Crystal record: PdZnAl6 (Pmmm)

The starting structure is that of CuAl3 (P4/mmm), with Cu replaced by equal parts of Pd and Zn in one ordered arrangement.

Structure relaxed by PBEsol in the program VASP. Relaxed separately: the machine-learned potential PET-MAD-S 1.6.

Computing times, on virtual CPUs of a shared server
Method | k-points | One run
PBEsol (VASP) | 13×7×5 | 1.7 min on 1 CPU
r2SCAN (VASP) | 13×7×5 | 6.9 min on 2 CPUs
PET-MAD-S 1.6 | n/a | under 1 s on 1 CPU
One run is the wall time to compute the 8-atom cell from scratch, at fixed geometry with those k-points, plus any analysis of its bands, orbitals and charges, which differs between methods.

The density of states is a broadened average over interpolated bands, and can be 20% or more from the value at the Fermi level itself.

Property | PBEsol | PET-MAD-S 1.6
Formation energy (eV/atom) | −0.213 | −0.202
Volume per atom (Å³) | 15.41 | 15.20
Bulk modulus (GPa) | n/a | 94
Density of states at E_F (states/eV per atom) | 0.35 | n/a
Highest phonon at Γ (cm⁻¹) | n/a | 347

It has no band gap in PBEsol.

At 0 K, local-orbital PBE in the program CP2K finds it unstable, with imaginary vibration at the zone centre (down to 132i cm⁻¹).

data_PdZnAl6
_symmetry_space_group_name_H-M 'Pmmm'
_symmetry_Int_Tables_number 47
_cell_length_a 2.86
_cell_length_b 5.595
_cell_length_c 7.704
_cell_angle_alpha 90
_cell_angle_beta 90
_cell_angle_gamma 90
loop_
_atom_site_label
_atom_site_fract_x
_atom_site_fract_y
_atom_site_fract_z
Al1 0 0 0.5
Al2 0.5 0.247 0.2335
Al3 0 0.5 0.5
Zn1 0 0.5 0
Pd1 0 0 0